Crystal record: Ho2Mn5Rh6Co6 (R3m)

The starting structure is that of Y2Mn5Co12 (R-3m), with Y replaced by Ho, and the Co on one of its sites replaced by Rh.

Method
VASP relaxed the atoms and the lattice in PBE, with PBE PAW potentials (Mn_pv, Co, Rh_pv, Ho_3), a 520 eV cutoff, Gaussian smearing of 0.1 eV and 4×4×4 k-points along the computed cell's own vectors. The spins are collinear and spin–orbit coupling is left out, so no moment has an orbital part. An atom's moment is the part within a sphere round it, so the atoms' moments needn't add up to the cell's. In a test, such moments on V to Ni lay typically 0.2 to 0.4 μB from measured ordered moments. In a test, a search of spin orders like the one below ended with antiparallel spins for three in four known antiferromagnets, and with parallel ones for seven in eight ferromagnets.

Computing times, on virtual CPUs of a shared Intel Xeon server
Method | k-points | Work | Runs | Total CPU time
PBE (VASP) | 4×4×4 | 1 cell of 19 atoms, relaxed | 12 | 6.4 h
A total includes any relaxation, mostly from another method's geometry, and further runs for band edges, spin states, other properties or references, whose cells and meshes can differ.

The 4f electrons of Ho are frozen in the core, as in Ho³⁺, so no computed moment includes theirs. By Hund's rules the free ion has 10 μB, from spin and orbit together, and a crystal's field can lower that. The PBE formation energy is against the pure elements, each relaxed by the same method, and has no fitted corrections. In a test on known compounds, such values lay typically 0.05 eV per atom from measured enthalpies, and over 0.18 in one case of ten. It doesn't show whether the crystal is stable against other compounds.

Structure
The crystal is trigonal (R3m). Its 19-atom cell in POSCAR format:
Ho2Mn5Rh6Co6
1.0
4.3699 2.523 4.0337
-4.3699 2.523 4.0337
0 -5.0459 4.0337
Mn Co Rh Ho
5 6 6 2
Direct
0.0068 0.0068 0.4919
0.0068 0.4919 0.0068
0.4919 0.0068 0.0068
0.9042 0.9042 0.9042
0.1002 0.1002 0.1002
0.2726 0.7263 0.0001
0.7263 0.0001 0.2726
0.0001 0.2726 0.7263
0.2726 0.0001 0.7263
0.0001 0.7263 0.2726
0.7263 0.2726 0.0001
0.3569 0.3569 0.8682
0.3569 0.8682 0.3569
0.8682 0.3569 0.3569
0.6457 0.6457 0.1147
0.6457 0.1147 0.6457
0.1147 0.6457 0.6457
0.6503 0.6503 0.6503
0.3533 0.3533 0.3533

Spin moments in μB, without the 4f electrons of Ho, in the same order of atoms:
PBE: 2.10 2.10 2.10 3.11 −3.09 1.26 1.26 1.26 1.26 1.26 1.26 0.07 0.07 0.07 0.23 0.23 0.23 −0.21 −0.12

Results
Property | Method and value
Net spin moment of the 19-atom cell, without the 4f electrons of Ho | PBE gives 14.43 μB
Formation energy | PBE gives −0.195 eV/atom
Volume | PBE gives 14.04 Å³ per atom

In PBE the state given has antiparallel spins that don't cancel, and no gap or one of under 0.1 eV. Its spins started with sizes of 4 μB on Mn and 2.5 μB on Co. The crystal was first relaxed from a start with parallel spins, and two other patterns of signs were then tried at that geometry. The lower lay 30 meV per atom of Co or Mn below the first state, so it was relaxed in its turn and is the one given. The first had parallel spins, with a net moment of 20.55 μB for this cell. An order that wasn't tried may lie lower. The relaxation kept the symmetry of the atoms and their starting spins. Any distortions of under 0.02 Å were then averaged out. The crystal started in the space group R-3m and ended in R3m. That change may belong to this one state at 0 K, and need not be seen in a sample.